Relaxed structures: MgPt5Pd2

In MgPt5Pd2, one Pd atom in 8 was replaced by Ni, Ag or In. All runs used one cell of 32 atoms, in which the atoms and the lattice relaxed.

MgPt5Pd2 (C2/m), relaxed in r2SCAN:
{"group": "C2/m", "cell": {"a": 5.531, "b": 5.531, "c": 8.366, "beta": 109.29}, "sites": [["Mg", "2a", 0, 0, 0], ["Pd", "4i", 0.246, 0.5, 0.4921], ["Pt", "2b", 0, 0.5, 0], ["Pt", "8j", 0.1269, 0.2501, 0.754]]}

MgPt5Pd2 (C2/m), relaxed in PBEsol:
{"group": "C2/m", "cell": {"a": 5.501, "b": 5.502, "c": 8.306, "beta": 109.33}, "sites": [["Mg", "2a", 0, 0, 0], ["Pd", "4i", 0.2467, 0.5, 0.4934], ["Pt", "2b", 0, 0.5, 0], ["Pt", "8j", 0.1262, 0.25, 0.7526]]}

MgPt5Pd2 (C2/m), relaxed in HSE12s:
{"group": "C2/m", "cell": {"a": 5.509, "b": 5.509, "c": 8.333, "beta": 109.28}, "sites": [["Mg", "2a", 0, 0, 0], ["Pd", "4i", 0.2454, 0.5, 0.4909], ["Pt", "2b", 0, 0.5, 0], ["Pt", "8j", 0.1276, 0.25, 0.7555]]}

MgPt5Pd2 (C2/m), relaxed in HSE06:
{"group": "C2/m", "cell": {"a": 5.518, "b": 5.518, "c": 8.344, "beta": 109.29}, "sites": [["Mg", "2a", 0, 0, 0], ["Pd", "4i", 0.2456, 0.5, 0.4913], ["Pt", "2b", 0, 0.5, 0], ["Pt", "8j", 0.1275, 0.25, 0.7551]]}

Ni substituting for Pd in MgPt5Pd2 (C2/m), 1 in 8, relaxed in r2SCAN:
32
Lattice="-7.8083 0.0003 0.0007 -0.0003 7.8083 -0.0007 1.9527 1.9527 -7.8634" pbc="T T T"
Mg -1.95 1.951 -7.858
Pt -3.902 3.907 -7.862
Mg 1.951 5.859 -7.859
Mg 1.951 9.759 -7.863
Pt -3.9 1.952 -5.92
Pt -0.004 1.952 -5.92
Pt -5.857 3.909 -5.92
Pt -1.952 3.926 -5.91
Pt -3.882 5.857 -5.91
Pt -0.021 5.857 -5.91
Pt -5.857 7.805 -5.92
Pt -1.952 7.787 -5.91
Pd -3.878 3.931 -3.989
Pd -0.026 3.931 -3.99
Pd -3.878 7.783 -3.99
Pd -0.026 7.782 -3.989
Pd -5.856 1.953 -3.869
Pd -1.952 1.952 -3.876
Pd -5.856 5.857 -3.876
Ni -1.952 5.857 -3.832
Pt -1.95 3.925 -1.966
Pt -3.884 5.859 -1.966
Pt -0.019 5.857 -1.964
Pt -1.952 7.789 -1.964
Pt -3.899 1.95 -1.941
Pt -0.004 1.952 -1.939
Pt -5.858 3.91 -1.941
Pt -5.856 7.804 -1.939
Pt -1.954 1.954 -0.004
Mg -3.903 3.906 -0.013
Pt -5.854 5.855 -0.004
Pt -1.954 5.854 0

Ni substituting for Pd in MgPt5Pd2 (C2/m), 1 in 8, relaxed in PBEsol:
32
Lattice="-7.7666 0.0003 0.0004 -0.0003 7.7666 -0.0004 1.9419 1.9419 -7.8075" pbc="T T T"
Mg -1.94 1.941 -7.802
Pt -3.881 3.886 -7.806
Mg 1.94 5.827 -7.802
Mg 1.94 9.707 -7.807
Pt -3.879 1.941 -5.868
Pt -0.004 1.942 -5.868
Pt -5.826 3.888 -5.868
Pt -1.942 3.904 -5.858
Pt -3.863 5.825 -5.858
Pt -0.021 5.825 -5.858
Pt -1.942 7.746 -5.858
Pt -5.825 7.763 -5.868
Pd -3.86 3.907 -3.951
Pd -0.023 3.907 -3.952
Pd -3.86 7.744 -3.952
Pd -0.024 7.743 -3.952
Pd -5.825 1.942 -3.852
Pd -1.942 1.942 -3.857
Pd -5.825 5.825 -3.857
Ni -1.942 5.825 -3.829
Pt -1.94 3.903 -1.959
Pt -3.864 5.827 -1.959
Pt -0.019 5.825 -1.958
Pt -1.941 7.748 -1.958
Pt -3.878 1.94 -1.937
Pt -0.004 1.942 -1.936
Pt -5.827 3.889 -1.937
Pt -5.825 7.763 -1.936
Pt -1.944 1.944 -0.003
Mg -3.882 3.885 -0.012
Pt -5.823 5.823 -0.003
Pt -1.944 5.823 0

Ni substituting for Pd in MgPt5Pd2 (C2/m), 1 in 8, relaxed in HSE12s (doubtful: the run may have ended in a false, metastable or unconverged electronic or spin state):
32
Lattice="-7.7838 0.0006 -0.0007 -0.0006 7.7838 0.0007 1.945 1.945 -7.8411" pbc="T T T"
Mg 1.943 1.943 -7.833
Pt -0.003 3.893 -7.839
Pt -3.892 7.782 -7.839
Pt -0.001 7.783 -7.84
Pt -3.883 1.942 -5.916
Pt -0.011 1.943 -5.912
Pt -5.843 3.902 -5.916
Pt -1.949 3.914 -5.903
Pt -3.87 5.836 -5.903
Pt -0.023 5.845 -5.894
Pt -5.841 7.773 -5.912
Pt -1.94 7.761 -5.894
Pd -3.875 3.909 -3.989
Pd -0.012 3.902 -3.983
Pd -3.882 7.772 -3.983
Pd -0.012 7.773 -3.978
Pd -1.949 1.946 -3.862
Pd -5.839 5.836 -3.862
Pd -5.837 1.947 -3.848
Ni -1.939 5.845 -3.836
Pt -1.948 3.917 -1.953
Pt -3.867 5.837 -1.953
Pt -0.027 5.837 -1.954
Pt -1.947 7.758 -1.954
Pt -3.88 1.946 -1.924
Pt -0.015 1.945 -1.923
Pt -5.838 3.904 -1.924
Pt -5.84 7.77 -1.923
Pt -5.841 1.944 -0.002
Mg -3.891 3.893 -0.007
Mg -0.002 3.893 0
Mg -3.891 7.782 0

Ni substituting for Pd in MgPt5Pd2 (C2/m), 1 in 8, relaxed in HSE06:
32
Lattice="-7.7925 -0.0003 0.0007 0.0003 7.7925 -0.0007 1.9489 1.9489 -7.8396" pbc="T T T"
Mg -1.946 1.948 -7.835
Mg 1.948 1.948 -7.836
Mg 1.948 5.846 -7.836
Pt -3.89 1.947 -5.911
Pt -0.005 1.947 -5.91
Pt -5.845 3.902 -5.911
Pt -1.947 3.918 -5.902
Pt -3.874 5.845 -5.902
Pt -0.021 5.845 -5.9
Pt -5.845 7.787 -5.91
Pt -1.947 7.771 -5.9
Pd -3.87 3.922 -3.985
Pd -0.024 3.922 -3.987
Pd -3.87 7.768 -3.987
Pd -0.025 7.768 -3.984
Pd -5.844 1.948 -3.85
Pd -1.948 1.948 -3.858
Pd -5.844 5.844 -3.858
Ni -1.948 5.844 -3.798
Pt -1.945 3.917 -1.95
Pt -3.875 5.847 -1.95
Pt -3.889 1.946 -1.929
Pt -0.006 1.948 -1.927
Pt -5.847 3.903 -1.929
Pt -0.019 5.846 -1.948
Pt -5.844 7.787 -1.927
Pt -1.947 7.773 -1.948
Pt -5.842 1.95 0
Pt -1.95 1.951 -0.004
Mg -3.895 3.897 -0.014
Pt -5.841 5.842 -0.004
Pt -1.95 5.842 -0.001

Ag substituting for Pd in MgPt5Pd2 (C2/m), 1 in 8, relaxed in r2SCAN:
32
Lattice="-7.8358 0.0002 0.0007 -0.0002 7.8358 -0.0007 1.9596 1.9596 -7.904" pbc="T T T"
Mg -5.874 1.962 -7.898
Pt 0.003 3.917 -7.897
Mg -1.961 5.875 -7.894
Pt -3.919 7.839 -7.897
Pt -3.92 1.961 -5.952
Pt 0.003 1.96 -5.957
Pt -5.875 3.916 -5.952
Pt -1.96 3.899 -5.972
Pt -3.937 5.876 -5.972
Pt 0.02 5.876 -5.975
Pt -5.876 7.839 -5.957
Pt -1.96 7.856 -5.975
Pd -3.921 3.915 -4.012
Pd 0.005 3.913 -4.011
Pd -3.923 7.841 -4.011
Pd 0.005 7.841 -4.021
Pd -5.877 1.959 -3.884
Pd -1.959 1.959 -3.887
Pd -5.877 5.877 -3.887
Ag -1.959 5.877 -3.934
Pt -3.915 1.959 -1.943
Pt -0.001 1.957 -1.945
Pt -5.877 3.921 -1.943
Pt -1.959 3.913 -1.931
Pt -3.923 5.877 -1.931
Pt 0.006 5.879 -1.933
Pt -5.879 7.834 -1.945
Pt -1.957 7.842 -1.933
Mg -3.92 0.003 -0.003
Pt -5.878 1.957 -0.004
Mg -7.833 3.916 -0.003
Pt -1.957 5.879 -0.003

Ag substituting for Pd in MgPt5Pd2 (C2/m), 1 in 8, relaxed in PBEsol:
32
Lattice="-7.7932 0.0002 0.0005 -0.0002 7.7932 -0.0005 1.9487 1.9487 -7.8426" pbc="T T T"
Mg -5.842 1.951 -7.838
Pt 0.002 3.895 -7.836
Mg -1.95 5.843 -7.834
Pt -3.898 7.796 -7.836
Pt 0.003 1.949 -5.9
Pt -3.899 1.95 -5.896
Pt -5.843 3.895 -5.896
Pt -1.95 3.879 -5.914
Pt -3.914 5.843 -5.914
Pt 0.018 5.844 -5.918
Pt -5.844 7.796 -5.9
Pt -1.949 7.812 -5.918
Pd -3.9 3.893 -3.97
Pd 0.005 3.892 -3.969
Pd -3.901 7.798 -3.969
Pd 0.004 7.798 -3.978
Pd -5.845 1.948 -3.866
Pd -1.949 1.948 -3.868
Pd -5.845 5.845 -3.868
Ag -1.948 5.845 -3.906
Pt -3.895 1.948 -1.94
Pt -0.001 1.947 -1.941
Pt -5.845 3.899 -1.94
Pt -1.948 3.89 -1.928
Pt -3.903 5.845 -1.928
Pt 0.007 5.847 -1.93
Pt -5.847 7.793 -1.941
Pt -1.947 7.8 -1.93
Mg -3.899 0.002 -0.003
Pt -5.846 1.947 -0.004
Mg -7.791 3.894 -0.003
Pt -1.947 5.846 -0.004

Ag substituting for Pd in MgPt5Pd2 (C2/m), 1 in 8, relaxed in HSE12s:
32
Lattice="-7.8034 -0.0003 0.0004 0.0003 7.8034 -0.0004 1.9513 1.9513 -7.8844" pbc="T T T"
Mg -5.849 1.954 -7.879
Pt 0.004 3.9 -7.875
Mg -1.953 5.85 -7.875
Pt -3.904 7.807 -7.875
Pt 0.003 7.806 -7.881
Pt -3.904 1.953 -5.951
Pt 0.002 1.953 -5.953
Pt -5.85 3.899 -5.951
Pt -1.953 3.883 -5.971
Pt -3.92 5.85 -5.971
Pt 0.02 5.851 -5.972
Pt -5.85 7.805 -5.953
Pt -1.952 7.823 -5.972
Pd -3.905 3.899 -4.01
Pd 0.005 3.898 -4.009
Pd -3.905 7.808 -4.009
Pd 0.005 7.808 -4.021
Pd -5.852 1.951 -3.864
Pd -1.952 1.951 -3.87
Pd -5.852 5.851 -3.87
Ag -1.951 5.852 -3.927
Pt -0.004 1.949 -1.928
Pt -3.897 1.95 -1.925
Pt -5.853 3.906 -1.925
Pt -1.951 3.899 -1.911
Pt -3.904 5.852 -1.911
Pt 0.003 5.854 -1.915
Pt -5.854 7.799 -1.928
Pt -1.949 7.806 -1.915
Mg -3.904 0.003 -0.004
Pt -5.855 1.948 -0.006
Mg -7.8 3.899 -0.004

Ag substituting for Pd in MgPt5Pd2 (C2/m), 1 in 8, relaxed in HSE06:
32
Lattice="-7.8176 -0.0001 0.0002 0.0001 7.8176 -0.0002 1.9546 1.9546 -7.8885" pbc="T T T"
Mg -5.86 1.958 -7.883
Pt 0.003 3.907 -7.88
Mg -1.957 5.86 -7.879
Pt -3.911 7.82 -7.88
Pt 0.002 7.82 -7.887
Pt -3.911 1.957 -5.951
Pt 0.002 1.956 -5.954
Pt -5.861 3.906 -5.951
Pt -1.957 3.889 -5.97
Pt -3.928 5.861 -5.97
Pt 0.02 5.861 -5.972
Pt -5.861 7.82 -5.954
Pt -1.956 7.837 -5.972
Pd -3.912 3.905 -4.009
Pd 0.005 3.904 -4.008
Pd -3.913 7.823 -4.008
Pd 0.005 7.823 -4.021
Pd -5.863 1.954 -3.87
Pd -1.956 1.954 -3.875
Pd -5.863 5.862 -3.875
Ag -1.954 5.863 -3.928
Pt -3.905 1.954 -1.93
Pt -0.003 1.953 -1.932
Pt -5.863 3.913 -1.93
Pt -1.954 3.905 -1.916
Pt -3.912 5.863 -1.916
Pt 0.003 5.865 -1.919
Pt -5.865 7.814 -1.932
Pt -1.953 7.821 -1.919
Mg -3.912 0.003 -0.004
Pt -5.865 1.952 -0.006
Mg -7.815 3.906 -0.004

In substituting for Pd in MgPt5Pd2 (C2/m), 1 in 8, relaxed in r2SCAN:
32
Lattice="-7.8443 0 -0.0001 0 7.8443 0.0001 1.961 1.961 -7.9236" pbc="T T T"
Mg -5.882 1.963 -7.916
Pt 0.003 3.918 -7.913
Mg -1.962 5.882 -7.908
Pt -3.926 7.848 -7.913
Pt -3.925 1.961 -5.972
Pt 0.003 1.959 -5.972
Pt -5.884 3.919 -5.972
Pt -1.96 3.893 -5.988
Pt -3.951 5.884 -5.988
Pt 0.029 5.885 -5.987
Pt -5.885 7.848 -5.972
Pt -1.959 7.874 -5.987
Pd -3.926 3.919 -4.014
Pd 0.005 3.917 -4.008
In -1.961 5.883 -3.971
Pd -3.927 7.849 -4.008
Pd 0.007 7.851 -4.014
Pd -5.882 1.962 -3.897
Pd -1.963 1.961 -3.903
Pd -5.883 5.881 -3.903
Pt -3.922 1.963 -1.942
Pt 0 1.959 -1.945
Pt -5.882 3.923 -1.942
Pt -1.964 3.908 -1.938
Pt -3.937 5.88 -1.938
Pt 0.013 5.885 -1.942
Pt -5.886 7.844 -1.945
Pt -1.959 7.857 -1.942
Pt -5.886 1.959 -0.002
Mg 0.001 3.921 -0.014
Pt -1.958 5.886 -0.006
Mg -3.924 7.845 -0.014

In substituting for Pd in MgPt5Pd2 (C2/m), 1 in 8, relaxed in PBEsol:
32
Lattice="-7.8041 0 0.0002 0 7.8041 -0.0002 1.9513 1.9513 -7.8683" pbc="T T T"
Mg -5.851 1.953 -7.862
Pt 0.004 3.898 -7.857
Mg -1.953 5.851 -7.853
Pt -3.906 7.808 -7.857
Pt -3.906 1.952 -5.919
Pt 0.005 1.95 -5.921
Pt -5.852 3.898 -5.919
Pt -1.951 3.871 -5.938
Pt -3.933 5.853 -5.938
Pt 0.031 5.854 -5.939
Pt -5.854 7.809 -5.921
Pt -1.95 7.835 -5.939
Pd -3.908 3.896 -3.976
Pd 0.007 3.895 -3.972
Pd -3.909 7.811 -3.972
Pd 0.008 7.812 -3.98
Pd -5.852 1.952 -3.881
Pd -1.952 1.952 -3.884
Pd -5.852 5.852 -3.884
In -1.951 5.853 -3.944
Pt 0.001 1.949 -1.943
Pt -3.903 1.952 -1.939
Pt -5.852 3.901 -1.939
Pt -1.953 3.885 -1.931
Pt -3.919 5.851 -1.931
Pt 0.016 5.855 -1.936
Pt -5.855 7.805 -1.943
Pt -1.949 7.82 -1.936
Pt -5.856 1.948 -0.002
Mg 0.002 3.9 -0.013
Pt -1.947 5.857 -0.008
Mg -3.904 7.806 -0.013

In substituting for Pd in MgPt5Pd2 (C2/m), 1 in 8, relaxed in HSE12s:
32
Lattice="-7.8093 -0.0019 -0.0021 0.0019 7.8093 0.0021 1.9507 1.9507 -7.9065" pbc="T T T"
Mg -5.857 1.95 -7.9
Pt 0.003 3.897 -7.896
Mg -1.953 5.854 -7.895
Pt -3.91 7.811 -7.896
Pt -3.908 1.946 -5.977
Pt 0.002 1.946 -5.971
Pt -5.861 3.9 -5.977
Pt -1.949 3.879 -5.99
Pt -3.928 5.859 -5.99
Pt 0.025 5.861 -5.983
Pt -5.862 7.809 -5.971
Pt -1.946 7.832 -5.983
Pd -3.904 3.903 -4.017
Pd 0 3.902 -4.006
In -1.952 5.856 -3.959
Pd -3.906 7.808 -4.006
Pd 0.005 7.813 -4.001
Pd -1.956 1.95 -3.894
Pd -5.856 1.952 -3.877
Pd -5.858 5.851 -3.894
Pt -3.9 1.952 -1.923
Pt -0.005 1.95 -1.925
Pt -5.855 3.907 -1.923
Pt -1.954 3.894 -1.925
Pt -3.914 5.854 -1.925
Pt 0.008 5.857 -1.926
Pt -5.857 7.803 -1.925
Pt -1.951 7.816 -1.926
Pt -5.861 1.947 -0.002
Mg 0.001 3.903 -0.012
Pt -1.946 5.861 0.001
Mg -3.904 7.809 -0.012

In substituting for Pd in MgPt5Pd2 (C2/m), 1 in 8, relaxed in HSE06:
32
Lattice="-7.8236 -0.0012 -0.0018 0.0012 7.8236 0.0018 1.9544 1.9544 -7.9096" pbc="T T T"
Mg -5.867 1.955 -7.903
Pt 0.003 3.905 -7.899
Mg -1.958 5.864 -7.896
Pt -3.917 7.826 -7.899
Pt -3.915 1.951 -5.974
Pt 0.002 1.951 -5.972
Pt -5.871 3.907 -5.974
Pt -1.954 3.884 -5.988
Pt -3.938 5.869 -5.988
Pt 0.027 5.87 -5.985
Pt -5.871 7.824 -5.972
Pt -1.952 7.849 -5.985
Pd -3.913 3.91 -4.015
Pd 0.001 3.908 -4.004
In -1.955 5.867 -3.963
Pd -3.914 7.824 -4.004
Pd 0.005 7.828 -4.006
Pd -5.867 1.955 -3.883
Pd -1.959 1.954 -3.896
Pd -5.869 5.863 -3.896
Pt -3.909 1.956 -1.928
Pt -0.003 1.953 -1.931
Pt -5.866 3.913 -1.928
Pt -1.958 3.899 -1.926
Pt -3.923 5.864 -1.926
Pt 0.01 5.868 -1.928
Pt -5.869 7.819 -1.931
Pt -1.954 7.833 -1.928
Pt -5.871 1.951 -0.002
Mg 0.002 3.91 -0.013
Pt -1.951 5.872 0
Mg -3.913 7.824 -0.013
